Relaxed structures: ZnAl2P2I2

Sheets with different numbers of (001) layers were taken from layered ZnAl2P2I2, stacked as in the bulk. Indices refer to the conventional cell of the ordered crystal (Fmm2). Each sheet stands free in vacuum, and its atoms and in-plane lattice relaxed.

A sheet of ZnAl2P2I2 (Fmm2), 1 layer, relaxed in PBE+D3(BJ) (GPAW):
7
Lattice="5.5659 0.0298 0 -0.2913 5.5584 0 0 0 16.3729" pbc="T T F"
Zn 2.783 0.015 6.524
P 1.156 1.551 6.734
P 4.119 4.038 6.734
Al 0 0 8.039
Al 2.637 2.794 8.039
I 4.1 1.41 9.889
I 1.175 4.178 9.889

A sheet of ZnAl2P2I2 (Fmm2), 2 layers, relaxed in PBE+D3(BJ) (GPAW):
14
Lattice="5.5674 0.0258 0 -0.2954 5.5596 0 0 0 23.014" pbc="T T F"
Zn 2.784 0.013 6.833
P 1.157 1.549 7.043
P 4.115 4.037 7.043
Al 0 0 8.347
Al 2.636 2.793 8.347
I 4.074 1.38 10.19
I 1.198 4.205 10.19
Zn -0.148 2.78 12.737
P 1.479 1.245 13.099
P 3.793 4.341 13.099
Al 0 0 14.393
Al 2.636 2.793 14.393
I 4.106 1.414 16.232
I 1.166 4.172 16.232
